Relaxed structures: Ba2Hg

In Ba2Hg, one Hg atom in 9 was replaced by Ga, In or Au. All runs used one cell of 27 atoms, in which the atoms and the lattice relaxed.

Ba2Hg (I4/mmm), relaxed in r2SCAN (our DFT code):
{"group": "I4/mmm", "cell": {"a": 4.22, "c": 15.428}, "sites": [["Ba", "4e", 0, 0, 0.3735], ["Hg", "2a", 0, 0, 0]]}

Ba2Hg (I4/mmm), relaxed in PBEsol (our DFT code):
{"group": "I4/mmm", "cell": {"a": 4.142, "c": 14.893}, "sites": [["Ba", "4e", 0, 0, 0.3711], ["Hg", "2a", 0, 0, 0]]}

Ba2Hg (I4/mmm), relaxed in N12 (VASP):
{"group": "I4/mmm", "cell": {"a": 4.222, "c": 15.177}, "sites": [["Ba", "4e", 0, 0, 0.3686], ["Hg", "2a", 0, 0, 0]]}

Ba2Hg (I4/mmm), relaxed in r2SCAN+D3(BJ)-ATM+SOC (our DFT code):
{"group": "I4/mmm", "cell": {"a": 4.176, "c": 15.293}, "sites": [["Ba", "4e", 0, 0, 0.3734], ["Hg", "2a", 0, 0, 0]]}

Ba2Hg (I4/mmm), relaxed in HSE06 (our DFT code):
{"group": "I4/mmm", "cell": {"a": 4.254, "c": 15.478}, "sites": [["Ba", "4e", 0, 0, 0.3722], ["Hg", "2a", 0, 0, 0]]}

Ba2Hg (I4/mmm), relaxed in rev-vdW-DF2 (CP2K):
{"group": "I4/mmm", "cell": {"a": 4.241, "c": 15.041}, "sites": [["Ba", "4e", 0, 0, 0.3688], ["Hg", "2a", 0, 0, 0]]}

Ga substituting for Hg in Ba2Hg (I4/mmm), 1 in 9, relaxed in r2SCAN (our DFT code):
{"group": "I4/mmm", "cell": {"a": 12.636, "c": 15.421}, "sites": [["Ba", "4e", 0, 0, 0.3733], ["Ba", "16m", 0.1641, 0.1641, 0.1252], ["Ba", "16n", 0, 0.3333, 0.373], ["Ga", "2a", 0, 0, 0], ["Hg", "8h", 0.1664, 0.1664, 0.5], ["Hg", "8i", 0, 0.3344, 0]]}

Ga substituting for Hg in Ba2Hg (I4/mmm), 1 in 9, relaxed in PBEsol (our DFT code):
{"group": "I4/mmm", "cell": {"a": 12.399, "c": 14.879}, "sites": [["Ba", "4e", 0, 0, 0.3708], ["Ba", "16m", 0.1643, 0.1643, 0.1276], ["Ba", "16n", 0, 0.3333, 0.3708], ["Ga", "2a", 0, 0, 0], ["Hg", "8h", 0.1664, 0.1664, 0.5], ["Hg", "8i", 0, 0.3338, 0]]}

Ga substituting for Hg in Ba2Hg (I4/mmm), 1 in 9, relaxed in N12 (VASP):
{"group": "I4/mmm", "cell": {"a": 12.624, "c": 15.16}, "sites": [["Ba", "4e", 0, 0, 0.3689], ["Ba", "16m", 0.1638, 0.1638, 0.1296], ["Ba", "16n", 0, 0.3332, 0.3685], ["Ga", "2a", 0, 0, 0], ["Hg", "8h", 0.1666, 0.1666, 0.5], ["Hg", "8i", 0, 0.3334, 0]]}

Ga substituting for Hg in Ba2Hg (I4/mmm), 1 in 9, relaxed in HSE06 (our DFT code):
{"group": "I4/mmm", "cell": {"a": 12.729, "c": 15.462}, "sites": [["Ba", "4e", 0, 0, 0.3723], ["Ba", "16m", 0.1639, 0.1639, 0.1265], ["Ba", "16n", 0, 0.3334, 0.3719], ["Ga", "2a", 0, 0, 0], ["Hg", "8h", 0.1666, 0.1666, 0.5], ["Hg", "8i", 0, 0.3335, 0]]}

Ga substituting for Hg in Ba2Hg (I4/mmm), 1 in 9, relaxed in rev-vdW-DF2 (CP2K):
{"group": "I4/mmm", "cell": {"a": 12.694, "c": 15.033}, "sites": [["Ba", "4e", 0, 0, 0.3688], ["Ba", "16m", 0.1644, 0.1644, 0.13], ["Ba", "16n", 0, 0.3333, 0.3686], ["Ga", "2a", 0, 0, 0], ["Hg", "8h", 0.1666, 0.1666, 0.5], ["Hg", "8i", 0, 0.3338, 0]]}

In substituting for Hg in Ba2Hg (I4/mmm), 1 in 9, relaxed in r2SCAN (our DFT code):
{"group": "I4/mmm", "cell": {"a": 12.687, "c": 15.453}, "sites": [["Ba", "4e", 0, 0, 0.3724], ["Ba", "16m", 0.1678, 0.1678, 0.1274], ["Ba", "16n", 0, 0.3341, 0.374], ["Hg", "8h", 0.1653, 0.1653, 0.5], ["Hg", "8i", 0, 0.3318, 0], ["In", "2a", 0, 0, 0]]}

In substituting for Hg in Ba2Hg (I4/mmm), 1 in 9, relaxed in PBEsol (our DFT code):
{"group": "I4/mmm", "cell": {"a": 12.45, "c": 14.9}, "sites": [["Ba", "4e", 0, 0, 0.3696], ["Ba", "16m", 0.168, 0.168, 0.1298], ["Ba", "16n", 0, 0.3341, 0.3718], ["Hg", "8h", 0.1652, 0.1652, 0.5], ["Hg", "8i", 0, 0.331, 0], ["In", "2a", 0, 0, 0]]}

In substituting for Hg in Ba2Hg (I4/mmm), 1 in 9, relaxed in N12 (VASP):
{"group": "I4/mmm", "cell": {"a": 12.678, "c": 15.192}, "sites": [["Ba", "4e", 0, 0, 0.3674], ["Ba", "16m", 0.1667, 0.1667, 0.1319], ["Ba", "16n", 0, 0.3342, 0.3695], ["Hg", "8h", 0.1658, 0.1658, 0.5], ["Hg", "8i", 0, 0.3306, 0], ["In", "2a", 0, 0, 0]]}

In substituting for Hg in Ba2Hg (I4/mmm), 1 in 9, relaxed in HSE06 (our DFT code):
{"group": "I4/mmm", "cell": {"a": 12.779, "c": 15.497}, "sites": [["Ba", "4e", 0, 0, 0.3714], ["Ba", "16m", 0.1673, 0.1673, 0.1285], ["Ba", "16n", 0, 0.3338, 0.3726], ["Hg", "8h", 0.1656, 0.1656, 0.5], ["Hg", "8i", 0, 0.3315, 0], ["In", "2a", 0, 0, 0]]}

In substituting for Hg in Ba2Hg (I4/mmm), 1 in 9, relaxed in rev-vdW-DF2 (CP2K):
{"group": "I4/mmm", "cell": {"a": 12.743, "c": 15.054}, "sites": [["Ba", "4e", 0, 0, 0.3678], ["Ba", "16m", 0.1674, 0.1674, 0.1318], ["Ba", "16n", 0, 0.3339, 0.3693], ["Hg", "8h", 0.1655, 0.1655, 0.5], ["Hg", "8i", 0, 0.3317, 0], ["In", "2a", 0, 0, 0]]}

Au substituting for Hg in Ba2Hg (I4/mmm), 1 in 9, relaxed in r2SCAN (our DFT code):
{"group": "I4/mmm", "cell": {"a": 12.608, "c": 15.415}, "sites": [["Au", "2a", 0, 0, 0], ["Ba", "4e", 0, 0, 0.3751], ["Ba", "16m", 0.1632, 0.1632, 0.1247], ["Ba", "16n", 0, 0.3324, 0.3725], ["Hg", "8h", 0.1684, 0.1684, 0.5], ["Hg", "8i", 0, 0.3377, 0]]}

Au substituting for Hg in Ba2Hg (I4/mmm), 1 in 9, relaxed in PBEsol (our DFT code):
{"group": "I4/mmm", "cell": {"a": 12.372, "c": 14.893}, "sites": [["Au", "2a", 0, 0, 0], ["Ba", "4e", 0, 0, 0.3731], ["Ba", "16m", 0.1629, 0.1629, 0.1268], ["Ba", "16n", 0, 0.3323, 0.3701], ["Hg", "8h", 0.1686, 0.1686, 0.5], ["Hg", "8i", 0, 0.3378, 0]]}

Au substituting for Hg in Ba2Hg (I4/mmm), 1 in 9, relaxed in N12 (VASP):
{"group": "I4/mmm", "cell": {"a": 12.608, "c": 15.161}, "sites": [["Au", "2a", 0, 0, 0], ["Ba", "4e", 0, 0, 0.3706], ["Ba", "16m", 0.1636, 0.1636, 0.1295], ["Ba", "16n", 0, 0.3324, 0.3676], ["Hg", "8h", 0.1682, 0.1682, 0.5], ["Hg", "8i", 0, 0.3377, 0]]}

Au substituting for Hg in Ba2Hg (I4/mmm), 1 in 9, relaxed in r2SCAN+D3(BJ)-ATM+SOC (our DFT code):
{"group": "I4/mmm", "cell": {"a": 12.475, "c": 15.283}, "sites": [["Au", "2a", 0, 0, 0], ["Ba", "4e", 0, 0, 0.3751], ["Ba", "16m", 0.1633, 0.1633, 0.1248], ["Ba", "16n", 0, 0.3323, 0.3725], ["Hg", "8h", 0.1684, 0.1684, 0.5], ["Hg", "8i", 0, 0.3372, 0]]}

Au substituting for Hg in Ba2Hg (I4/mmm), 1 in 9, relaxed in HSE06 (our DFT code):
{"group": "I4/mmm", "cell": {"a": 12.712, "c": 15.459}, "sites": [["Au", "2a", 0, 0, 0], ["Ba", "4e", 0, 0, 0.3737], ["Ba", "16m", 0.1635, 0.1635, 0.1261], ["Ba", "16n", 0, 0.3326, 0.3713], ["Hg", "8h", 0.1683, 0.1683, 0.5], ["Hg", "8i", 0, 0.338, 0]]}

Au substituting for Hg in Ba2Hg (I4/mmm), 1 in 9, relaxed in rev-vdW-DF2 (CP2K):
{"group": "I4/mmm", "cell": {"a": 12.664, "c": 15.044}, "sites": [["Au", "2a", 0, 0, 0], ["Ba", "4e", 0, 0, 0.3705], ["Ba", "16m", 0.1634, 0.1634, 0.1295], ["Ba", "16n", 0, 0.3327, 0.368], ["Hg", "8h", 0.1683, 0.1683, 0.5], ["Hg", "8i", 0, 0.3365, 0]]}
